Relaxed structures: Ti2Ag3

The crystal structure of Ti2Ag3 was changed from I4/mmm to Cmcm or P4/nmm. The composition was held, and the atoms and the lattice relaxed within each structure's symmetry.

Ti2Ag3 (Cmcm), spin-polarized, relaxed in PBEsol (VASP):
{"group": "Cmcm", "cell": {"a": 14.151, "b": 4.969, "c": 4.677}, "sites": [["Ag", "4c", 0, 0.3289, 0.25], ["Ag", "8g", 0.2006, 0.323, 0.25], ["Ti", "8g", 0.0986, 0.1802, 0.75]]}

Ti2Ag3 (P4/nmm), spin-polarized, relaxed in PBEsol (VASP):
{"group": "P4/nmm", "origin": 2, "cell": {"a": 3.324, "c": 14.851}, "sites": [["Ag", "2c", 0.25, 0.25, 0.1526], ["Ag", "2c", 0.25, 0.25, 0.5495], ["Ag", "2c", 0.25, 0.25, 0.746], ["Ti", "2c", 0.25, 0.25, 0.3517], ["Ti", "2c", 0.25, 0.25, 0.9471]]}
